Relaxed structures: Y3InN4

In Y3InN4, every In atom was replaced by Al or Ga. Each began in the structure of Y3InN4, and the atoms and the lattice relaxed within its symmetry.

Y3AlN4 (Cmmm), unstable to distortion according to a learned potential, relaxed in PBEsol (VASP):
{"group": "Cmmm", "cell": {"a": 6.596, "b": 9.523, "c": 3.313}, "sites": [["Al", "2b", 0, 0.5, 0], ["N", "4h", 0.2265, 0.5, 0.5], ["N", "4i", 0, 0.2493, 0], ["Y", "2a", 0, 0, 0], ["Y", "4f", 0.25, 0.25, 0.5]]}

Y3GaN4 (Cmmm), unstable to distortion according to a learned potential, relaxed in PBEsol (VASP):
{"group": "Cmmm", "cell": {"a": 6.574, "b": 9.761, "c": 3.322}, "sites": [["Ga", "2b", 0, 0.5, 0], ["N", "4h", 0.2284, 0.5, 0.5], ["N", "4i", 0, 0.2381, 0], ["Y", "2a", 0, 0, 0], ["Y", "4f", 0.25, 0.25, 0.5]]}

Y3GaN4 (Cmmm), held on the lattice of Y3InN4, relaxed in PBEsol (VASP):
{"group": "Cmmm", "cell": {"a": 6.731, "b": 9.69, "c": 3.411}, "sites": [["Ga", "2b", 0, 0.5, 0], ["N", "4h", 0.2345, 0.5, 0.5], ["N", "4i", 0, 0.2427, 0], ["Y", "2a", 0, 0, 0], ["Y", "4f", 0.25, 0.25, 0.5]]}
